Crystal record: Ag3Cu3Pb2 (Pmm2)

Ag3Cu3Pb2 was derived from Ag3Cu3Sn2 (Pmm2; itself made from Cu3Sn by substitution) by replacing Sn by Pb.

Method
We optimised the atoms and lattice with plane-wave LDA in GPAW, keeping the symmetry. For comparison we relaxed it with the machine-learned potential PET-OMat-S.

Computing times, on virtual CPUs of a shared server
Method | k-points | One run
LDA (GPAW) | 9×7×8 | 2.6 min on 8 CPUs
TPSS (VASP) | 9×7×8 | not given
PET-OMat-S | n/a | under 1 s on 1 CPU
One run is the wall time to compute the 8-atom cell from scratch, at fixed geometry with those k-points, plus any analysis of its bands, orbitals and charges, which differs between methods.

The density of states is a broadened average over interpolated bands, and can be 20% or more from the value at the Fermi level itself.

Structure
data_Ag3Cu3Pb2
_symmetry_space_group_name_H-M 'Pmm2'
_symmetry_Int_Tables_number 25
_cell_length_a 4.383
_cell_length_b 5.766
_cell_length_c 5.318
_cell_angle_alpha 90
_cell_angle_beta 90
_cell_angle_gamma 90
loop_
_atom_site_label
_atom_site_fract_x
_atom_site_fract_y
_atom_site_fract_z
Cu1 0.5 0 0.2797
Cu2 0 0.2207 0.1489
Ag1 0.5 0.2418 0.8638
Ag2 0 0.5 0.7395
Pb1 0.5 0.5 0.346
Pb2 0 0 0.6095

Properties
Method | Formation energy (eV/atom) | Volume per atom (Å³) | Bulk modulus (GPa) | Density of states at E_F (states/eV per atom)
LDA | 0.159 | 16.80 | n/a | 0.27
PET-OMat-S | 0.153 | 18.81 | 57 | n/a

It has no band gap in LDA.

Stability
At 0 K, PET-OMat-S finds it unstable, with imaginary vibration in a supercell of 64 atoms (down to 46i cm⁻¹). In LDA it is unstable against its elements.